Ca2HfGeO6 (P4/mmm)

Ca2HfGeO6 was derived from Ca2TiSiO6 (Fm-3m) by rearranging the Si and Ti atoms into a pattern of space group P4/mmm, then replacing Si by Ge, then replacing Ti by Hf.

How was it computed?
PBEsol: plane-wave DFT (VASP), gave the structure
CHGNet 0.3.0: machine-learned potential, relaxed for itself
r2SCAN: meta-GGA DFT (GPAW), at the PBEsol geometry

Computing times, on virtual CPUs of a shared server
Method | k-points | One run
PBEsol (VASP) | 9×9×5 | not given
r2SCAN (GPAW) | 9×9×5 | 13 min on 8 CPUs
CHGNet 0.3.0 | n/a | under 1 s on 1 CPU
One run is the wall time to compute the 10-atom cell from scratch, at fixed geometry with those k-points, plus any analysis of its bands, orbitals and charges, which differs between methods.

A machine-learned potential finds that this structure, once disturbed, distorts and gains at least 103 meV per atom.

What does the calculation predict?
Band gap (eV): PBEsol gives 2.43, r2SCAN gives 3.06
Formation energy (eV/atom): PBEsol gives −2.831
Volume per atom (Å³): PBEsol gives 12.05, CHGNet 0.3.0 gives 12.43
Harmonic-mean electron mass (m_e): PBEsol gives 0.345

In PBEsol the gap is indirect; the valence edge is mainly O p.

What is known of its stability?
At 0 K, CHGNet 0.3.0 finds it unstable, with imaginary vibration at the zone centre (down to 186i cm⁻¹).

Where are the atoms?
The crystal is tetragonal (P4/mmm). Its primitive cell in extended XYZ format, in Å:
10
Lattice="2.8032 0 2.8032 -2.8032 0 2.8032 0 -7.6677 0" pbc="T T T"
O -1.345 -3.834 1.345
O -1.345 0 1.345
O -2.746 -5.875 2.746
O -2.746 -1.793 2.746
O -1.345 -3.834 4.148
O -1.345 0 4.148
Ge -2.746 0 2.746
Hf -2.746 -3.834 2.746
Ca 0.057 -1.76 2.746
Ca 0.057 -5.908 2.746

Hf has 6 O at 1.98 to 2.04 Å; Ge has 6 O at 1.79 to 1.98 Å.